Relaxed structures: FeCo2In

A uniaxial stress strained FeCo2In along [111]. Positive strain is tensile. The atoms and the rest of the lattice relaxed, so that the only stress is the imposed one.

FeCo2In (Fm-3m), -2% uniaxial strain along [111], spin-polarized, relaxed in PBEsol (VASP):
{"group": "R-3m", "cell": {"a": 4.182, "c": 9.985}, "sites": [["Co", "6c", 0, 0, 0.2481], ["Fe", "3a", 0, 0, 0], ["In", "3b", 0, 0, 0.5]]}

FeCo2In (Fm-3m), -1% uniaxial strain along [111], spin-polarized, relaxed in PBEsol (VASP):
{"group": "R-3m", "cell": {"a": 4.171, "c": 10.087}, "sites": [["Co", "6c", 0, 0, 0.249], ["Fe", "3a", 0, 0, 0], ["In", "3b", 0, 0, 0.5]]}

FeCo2In (Fm-3m), +1% uniaxial strain along [111], spin-polarized, relaxed in PBEsol (VASP):
{"group": "R-3m", "cell": {"a": 4.148, "c": 10.291}, "sites": [["Co", "6c", 0, 0, 0.2511], ["Fe", "3a", 0, 0, 0], ["In", "3b", 0, 0, 0.5]]}

FeCo2In (Fm-3m), +2% uniaxial strain along [111], spin-polarized, relaxed in PBEsol (VASP):
{"group": "R-3m", "cell": {"a": 4.136, "c": 10.393}, "sites": [["Co", "6c", 0, 0, 0.2522], ["Fe", "3a", 0, 0, 0], ["In", "3b", 0, 0, 0.5]]}

FeCo2In (Fm-3m), +2% uniaxial strain along [111], other dimensions held, spin-polarized, relaxed in PBEsol (VASP):
{"group": "R-3m", "cell": {"a": 4.16, "c": 10.393}, "sites": [["Co", "6c", 0, 0, 0.2517], ["Fe", "3a", 0, 0, 0], ["In", "3b", 0, 0, 0.5]]}
